Relaxed structures: Mo4SSe7

Biaxial strain was applied to Mo4SSe7 in the (001) plane. Positive strain is tensile. Indices refer to the conventional cell of the ordered crystal (Pm). On the hexagonal axes of the simpler crystal in which S and Se aren't told apart, (001) is of the type {0001}. The atoms and the rest of the lattice relaxed, so that the only stress is the imposed one.

Mo4SSe7 (Pm), relaxed in r2SCAN+D3(BJ) (VASP):
{"group": "Pm", "cell": {"a": 5.688, "b": 3.285, "c": 12.939, "beta": 90.02}, "sites": [["Mo", "1a", 0.3336, 0, 0.2511], ["Mo", "1a", 0.6699, 0, 0.7468], ["Mo", "1b", 0.163, 0.5, 0.7467], ["Mo", "1b", 0.8333, 0.5, 0.2508], ["S", "1b", 0.833, 0.5, 0.6306], ["Se", "1a", 0.3333, 0, 0.6183], ["Se", "1a", 0.3337, 0, 0.8744], ["Se", "1a", 0.6665, 0, 0.1224], ["Se", "1a", 0.6675, 0, 0.3797], ["Se", "1b", 0.1663, 0.5, 0.3795], ["Se", "1b", 0.167, 0.5, 0.1225], ["Se", "1b", 0.8328, 0.5, 0.8772]]}

Mo4SSe7 (Pm), -3% biaxial strain in the (001) plane, relaxed in r2SCAN+D3(BJ) (VASP):
{"group": "Pm", "cell": {"a": 5.516, "b": 3.186, "c": 13.116, "beta": 90.02}, "sites": [["Mo", "1a", 0.3337, 0, 0.2512], ["Mo", "1a", 0.6691, 0, 0.7467], ["Mo", "1b", 0.1638, 0.5, 0.7467], ["Mo", "1b", 0.8333, 0.5, 0.2509], ["S", "1b", 0.833, 0.5, 0.6297], ["Se", "1a", 0.3332, 0, 0.6172], ["Se", "1a", 0.3335, 0, 0.8756], ["Se", "1a", 0.6665, 0, 0.1214], ["Se", "1a", 0.6676, 0, 0.3808], ["Se", "1b", 0.1663, 0.5, 0.3805], ["Se", "1b", 0.167, 0.5, 0.1215], ["Se", "1b", 0.8329, 0.5, 0.8778]]}

Mo4SSe7 (Pm), -3% biaxial strain in the (001) plane, relaxed in PBE+D3(BJ) (VASP):
{"group": "Pm", "cell": {"a": 5.473, "b": 3.161, "c": 12.83, "beta": 90.01}, "sites": [["Mo", "1a", 0.3337, 0, 0.2511], ["Mo", "1a", 0.669, 0, 0.7466], ["Mo", "1b", 0.164, 0.5, 0.7467], ["Mo", "1b", 0.8332, 0.5, 0.2507], ["S", "1b", 0.8331, 0.5, 0.626], ["Se", "1a", 0.3333, 0, 0.6129], ["Se", "1a", 0.3336, 0, 0.8802], ["Se", "1a", 0.6665, 0, 0.1168], ["Se", "1a", 0.6678, 0, 0.3852], ["Se", "1b", 0.166, 0.5, 0.3848], ["Se", "1b", 0.1671, 0.5, 0.1169], ["Se", "1b", 0.8328, 0.5, 0.8822]]}

Mo4SSe7 (Pm), -1.5% biaxial strain in the (001) plane, relaxed in r2SCAN+D3(BJ) (VASP):
{"group": "Pm", "cell": {"a": 5.602, "b": 3.235, "c": 13.026, "beta": 90.02}, "sites": [["Mo", "1a", 0.3336, 0, 0.2511], ["Mo", "1a", 0.6695, 0, 0.7468], ["Mo", "1b", 0.1635, 0.5, 0.7467], ["Mo", "1b", 0.8333, 0.5, 0.2509], ["S", "1b", 0.833, 0.5, 0.6302], ["Se", "1a", 0.3333, 0, 0.6177], ["Se", "1a", 0.3336, 0, 0.875], ["Se", "1a", 0.6665, 0, 0.1219], ["Se", "1a", 0.6676, 0, 0.3802], ["Se", "1b", 0.1663, 0.5, 0.38], ["Se", "1b", 0.167, 0.5, 0.122], ["Se", "1b", 0.8329, 0.5, 0.8775]]}

Mo4SSe7 (Pm), -1.5% biaxial strain in the (001) plane, relaxed in PBE+D3(BJ) (VASP):
{"group": "Pm", "cell": {"a": 5.558, "b": 3.21, "c": 12.749, "beta": 90.01}, "sites": [["Mo", "1a", 0.3337, 0, 0.2511], ["Mo", "1a", 0.6695, 0, 0.7466], ["Mo", "1b", 0.1635, 0.5, 0.7467], ["Mo", "1b", 0.8332, 0.5, 0.2507], ["S", "1b", 0.833, 0.5, 0.6265], ["Se", "1a", 0.3333, 0, 0.6135], ["Se", "1a", 0.3337, 0, 0.8794], ["Se", "1a", 0.6664, 0, 0.1174], ["Se", "1a", 0.6678, 0, 0.3845], ["Se", "1b", 0.166, 0.5, 0.3842], ["Se", "1b", 0.1671, 0.5, 0.1176], ["Se", "1b", 0.8328, 0.5, 0.8818]]}

Mo4SSe7 (Pm), +1.5% biaxial strain in the (001) plane, relaxed in r2SCAN+D3(BJ) (VASP):
{"group": "Pm", "cell": {"a": 5.772, "b": 3.334, "c": 12.857, "beta": 90.01}, "sites": [["Mo", "1a", 0.3336, 0, 0.2511], ["Mo", "1a", 0.6704, 0, 0.7468], ["Mo", "1b", 0.1627, 0.5, 0.7467], ["Mo", "1b", 0.8333, 0.5, 0.2509], ["S", "1b", 0.8331, 0.5, 0.6309], ["Se", "1a", 0.3333, 0, 0.6188], ["Se", "1a", 0.3337, 0, 0.8739], ["Se", "1a", 0.6665, 0, 0.1229], ["Se", "1a", 0.6675, 0, 0.3792], ["Se", "1b", 0.1663, 0.5, 0.379], ["Se", "1b", 0.167, 0.5, 0.123], ["Se", "1b", 0.8328, 0.5, 0.8768]]}

Mo4SSe7 (Pm), +1.5% biaxial strain in the (001) plane, relaxed in PBE+D3(BJ) (VASP):
{"group": "Pm", "cell": {"a": 5.727, "b": 3.308, "c": 12.593, "beta": 90.01}, "sites": [["Mo", "1a", 0.3336, 0, 0.251], ["Mo", "1a", 0.6703, 0, 0.7467], ["Mo", "1b", 0.1628, 0.5, 0.7468], ["Mo", "1b", 0.8332, 0.5, 0.2506], ["S", "1b", 0.8332, 0.5, 0.6275], ["Se", "1a", 0.3333, 0, 0.6148], ["Se", "1a", 0.3338, 0, 0.8781], ["Se", "1a", 0.6664, 0, 0.1186], ["Se", "1a", 0.6677, 0, 0.3833], ["Se", "1b", 0.166, 0.5, 0.383], ["Se", "1b", 0.167, 0.5, 0.1187], ["Se", "1b", 0.8327, 0.5, 0.881]]}

Mo4SSe7 (Pm), +3% biaxial strain in the (001) plane, relaxed in r2SCAN+D3(BJ) (VASP):
{"group": "Pm", "cell": {"a": 5.858, "b": 3.383, "c": 12.777, "beta": 90.01}, "sites": [["Mo", "1a", 0.3336, 0, 0.2511], ["Mo", "1a", 0.6708, 0, 0.7468], ["Mo", "1b", 0.1623, 0.5, 0.7467], ["Mo", "1b", 0.8333, 0.5, 0.2508], ["S", "1b", 0.8332, 0.5, 0.6313], ["Se", "1a", 0.3332, 0, 0.6192], ["Se", "1a", 0.3337, 0, 0.8734], ["Se", "1a", 0.6665, 0, 0.1233], ["Se", "1a", 0.6675, 0, 0.3788], ["Se", "1b", 0.1663, 0.5, 0.3786], ["Se", "1b", 0.167, 0.5, 0.1234], ["Se", "1b", 0.8327, 0.5, 0.8766]]}

Mo4SSe7 (Pm), +3% biaxial strain in the (001) plane, relaxed in PBE+D3(BJ) (VASP):
{"group": "Pm", "cell": {"a": 5.812, "b": 3.357, "c": 12.521, "beta": 90.01}, "sites": [["Mo", "1a", 0.3336, 0, 0.251], ["Mo", "1a", 0.6708, 0, 0.7467], ["Mo", "1b", 0.1624, 0.5, 0.7468], ["Mo", "1b", 0.8332, 0.5, 0.2506], ["S", "1b", 0.8332, 0.5, 0.628], ["Se", "1a", 0.3333, 0, 0.6154], ["Se", "1a", 0.3339, 0, 0.8775], ["Se", "1a", 0.6664, 0, 0.1192], ["Se", "1a", 0.6676, 0, 0.3827], ["Se", "1b", 0.166, 0.5, 0.3824], ["Se", "1b", 0.167, 0.5, 0.1192], ["Se", "1b", 0.8326, 0.5, 0.8806]]}

Mo4SSe7 (Pm), +3% biaxial strain in the (001) plane, other dimensions held, relaxed in r2SCAN+D3(BJ) (VASP):
{"group": "Pm", "cell": {"a": 5.858, "b": 3.383, "c": 12.942, "beta": 90.02}, "sites": [["Mo", "1a", 0.3338, 0, 0.2511], ["Mo", "1a", 0.6705, 0, 0.7469], ["Mo", "1b", 0.1621, 0.5, 0.7467], ["Mo", "1b", 0.8335, 0.5, 0.2509], ["S", "1b", 0.8329, 0.5, 0.6328], ["Se", "1a", 0.333, 0, 0.6206], ["Se", "1a", 0.3335, 0, 0.8719], ["Se", "1a", 0.6667, 0, 0.1248], ["Se", "1a", 0.6676, 0, 0.3773], ["Se", "1b", 0.1666, 0.5, 0.3771], ["Se", "1b", 0.1672, 0.5, 0.1249], ["Se", "1b", 0.8326, 0.5, 0.8751]]}

Mo4SSe7 (Pm), +3% biaxial strain in the (001) plane, other dimensions held, relaxed in PBE+D3(BJ) (VASP):
{"group": "Pm", "cell": {"a": 5.812, "b": 3.357, "c": 12.673, "beta": 90.01}, "sites": [["Mo", "1a", 0.3336, 0, 0.2509], ["Mo", "1a", 0.6707, 0, 0.7468], ["Mo", "1b", 0.1624, 0.5, 0.7468], ["Mo", "1b", 0.8332, 0.5, 0.2506], ["S", "1b", 0.8332, 0.5, 0.6294], ["Se", "1a", 0.3333, 0, 0.6168], ["Se", "1a", 0.3338, 0, 0.8761], ["Se", "1a", 0.6664, 0, 0.1205], ["Se", "1a", 0.6675, 0, 0.3812], ["Se", "1b", 0.1661, 0.5, 0.381], ["Se", "1b", 0.167, 0.5, 0.1206], ["Se", "1b", 0.8327, 0.5, 0.8792]]}
